Tetragonal CrPd9Ag2 from first principles

The starting structure is a calculated one from the Alexandria database (agm005862849).

We optimised the atoms and lattice with plane-wave r2SCAN in VASP, keeping the symmetry. For comparison we relaxed it with PBEsol (VASP).

Computing times, on virtual CPUs of a shared Intel Xeon server
Method | k-points | One run
r2SCAN (VASP) | 8×8×3 | not given
r2SCAN (GPAW) | 8×8×3 | 10 min on 8 CPUs
PBEsol (VASP) | 8×8×3 | not given
MVS (VASP) | 8×8×3 | not given
TPSS (VASP) | 8×8×3 | not given
One run is the wall time to compute the 12-atom cell from scratch, at fixed geometry with those k-points, plus any analysis of its bands, orbitals and charges, which differs between methods.

r2SCAN tends to overstate a metal's moments. The density of states is a broadened average over interpolated bands, and can be 20% or more from the value at the Fermi level itself. The spins were started parallel.

{"space_group": "P4/mmm (No. 123)", "abc_angstrom": [3.944, 3.944, 11.766], "angles": [90, 90, 90], "sites": [["Cr", "1a", 0, 0, 0], ["Pd", "1c", 0.5, 0.5, 0], ["Pd", "2e", 0, 0.5, 0.5], ["Pd", "2h", 0.5, 0.5, 0.3301], ["Pd", "4i", 0, 0.5, 0.1603], ["Ag", "2g", 0, 0, 0.3312]]}

Formation energy (eV/atom): r2SCAN gives −0.069, PBEsol gives −0.027
Spin moment per atom (μB): r2SCAN gives 0.26, PBEsol gives 0.24
Volume per atom (Å³): r2SCAN gives 15.25, PBEsol gives 14.69
Density of states within 0.4 eV of E_F (states/eV per atom): r2SCAN gives 1.06, PBEsol gives 1.14

It has no band gap in r2SCAN, and the states at the Fermi level are mainly Pd d. With 10×10×4 k-points in place of 8×8×3, r2SCAN gives a spin moment per atom of 0.29 μB.

In r2SCAN an antiparallel order lies 78 meV per Cr atom lower.